Sr2NiH4 (I4/mmm)

This crystal was modelled from Sr2PtH4 (I4/mmm) by replacing Pt by Ni.

Structure relaxed by HSE06 in the program VASP. Also run on that structure: RPA@r2SCAN (VASP). Relaxed separately: r2SCAN (VASP).

Computing times, on virtual CPUs of a shared AMD EPYC server
Method | k-points | One run
HSE06 (VASP) | 4×4×4 | 5.9 min on 12 CPUs
r2SCAN (VASP) | 6×6×6 | 4.3 min on 1 CPU
rSCAN (VASP) | 6×6×6 | 2.7 min on 2 CPUs
SCAN+rVV10 (VASP) | 6×6×6 | 3.9 min on 2 CPUs
PBEsol0 (VASP) | 4×4×4 | 4.4 min on 8 CPUs
RPA@r2SCAN (VASP) | n/a | 80 min on 8 CPUs
One run is the wall time to compute the 7-atom cell from scratch, at fixed geometry with those k-points, plus any analysis of its bands, orbitals and charges, which differs between methods. Semilocal runs correct the energies, forces and stresses of HSE06 (VASP) for a coarse k-mesh, and a single run's time leaves them out. The RPA's time for a cell covers about twenty starts of its program, on the primitive cell and several k-meshes, which count as one run.

The properties listed below are for a state with no moment on Ni. The RPA's numerical error is about 5 meV per atom in a crystal with a clear gap and 15 in one without, or at times three times that, so it doesn't resolve smaller differences. Its formation energies count from magnetic elements whose own energies can be 0.1 to 0.2 eV per atom off. The HSE06 k-mesh is coarse, which can put its gap about 0.05 eV off.

The crystal is tetragonal, I4/mmm (No. 139), with a = 3.775 Å, c = 14.189 Å. Its sites are H 4d (0, 1/2, 1/4), 4e (0, 0, 0.1087); Sr 4e (0, 0, 0.3549); Ni 2a (0, 0, 0). Sr has 8 H at 2.40 to 2.72 Å.

Method | Band gap (eV) | Formation energy (eV/atom) | Volume per atom (Å³) | Harmonic-mean electron mass (m_e)
HSE06 | 0.58 | −0.450 | 14.45 | n/a
r2SCAN | 0.39 | −0.447 | 14.36 | 0.315
RPA@r2SCAN | n/a | −0.427 | n/a | n/a

In HSE06 the valence edge is mainly Ni d. The hybrid PBEsol0 in the program VASP disagrees on the band gap, giving 1.32 eV.

At 0 K, PBEsol in the program Quantum ESPRESSO finds no imaginary vibration at the zone centre, though the machine-learned potential SevenNet-l3i5+D3(BJ) finds it unstable, with imaginary vibration in a supercell of 28 atoms (down to 114i cm⁻¹).